Tetragonal MgMnCu4Cd2 from first principles

MgMnCu4Cd2 was built from MgMnCu4Zn2 (P4/mmm) by replacing Zn by Cd.

Method
We optimised the atoms and lattice with plane-wave r2SCAN in VASP, keeping the symmetry. For comparison we relaxed it with PBEsol (VASP) and the machine-learned potential PET-OMat-S.

Computing times, on virtual CPUs of a shared Intel Xeon server
Method | k-points | One run
r2SCAN (VASP) | 8×8×3 | not given
PBEsol (VASP) | 8×8×3 | not given
SCAN (VASP) | 8×8×3 | not given
PET-OMat-S | n/a | under 1 s on 1 CPU
PBEsol+DMFT (w2dynamics) | 10×10×6 | 10 min on 8 CPUs
One run is the wall time to compute the 16-atom cell from scratch, at fixed geometry with those k-points, plus any analysis of its bands, orbitals and charges, which differs between methods. DMFT's k-points and times are for primitive cells, which can have fewer atoms, and one run covers its bands and all the iterations of its loop.

r2SCAN tends to overstate a metal's moments. The formation energy's elemental references include antiferromagnetic fcc Mn. Optical values are for the mean permittivity over polarisations, from direct transitions, broadened by 0.1 eV or more, and lack excitons, local fields and phonons. They have a k-mesh of their own (12×12×4), which can leave them a few per cent off. Free electrons have Gaussian fillings of 0.2 eV here, and an assumed damping of 0.1 eV. In tests on known metals, the reflectance of orange or red light was typically 5 points off, but up to 30 in coloured ones such as copper and gold. In tests on known crystals, the index and extinction at 193 nm were typically 0.1 off, and at times 0.6. Bulk MgMnCu4Cd2 was computed with one antiparallel order, which can lower its symmetry. At its relaxed geometry under PBEsol, the parallel order ends about 25 meV per magnetic atom higher, and no other order was tried.

Properties
Property | r2SCAN | PBEsol | PET-OMat-S
Formation energy (eV/atom) | −0.001 | 0.069 | 0.045
Volume per atom (Å³) | 14.96 | 14.55 | 15.24
Reflectance at 589 nm (%) | 77.2 | 73.5 | n/a
Refractive index at 589 nm | 1.26 | 1.35 | n/a
Extinction coefficient at 193 nm | 1.71 | 1.71 | n/a
Bulk modulus (GPa) | n/a | n/a | 86

It has no band gap in r2SCAN. VdW-DF2 in the program VASP disagrees on the volume per atom, giving 16.78 Å³. Dynamical mean-field theory (PBEsol+DMFT in w2dynamics; U = 6 eV and J = 0.76 eV on Mn d) describes the paramagnet at 600 K. Such results depend on U and J. The paramagnet is a metal whose carriers scatter strongly off the large moments of Mn, so no mass enhancement is given. It has unscreened d moments of up to 3.5 μB.

Stability
At 0 K, PET-OMat-S finds a vibration that is very soft or unstable.

Structure
The crystal is tetragonal (P4/mmm). Its 16-atom cell in POSCAR format:
MgMnCu4Cd2
1.0
0 0 4.4009
-4.4009 0 0
0 -12.359 0
Mg Mn Cu Cd
2 2 8 4
Direct
0 0 0
0 0 0.5
0.5 0.5 0.25
0.5 0.5 0.75
0 0.5 0.1291
0 0.5 0.3709
0.5 0 0.1291
0.5 0 0.3709
0 0.5 0.6291
0 0.5 0.8709
0.5 0 0.6291
0.5 0 0.8709
0 0 0.25
0.5 0.5 0
0 0 0.75
0.5 0.5 0.5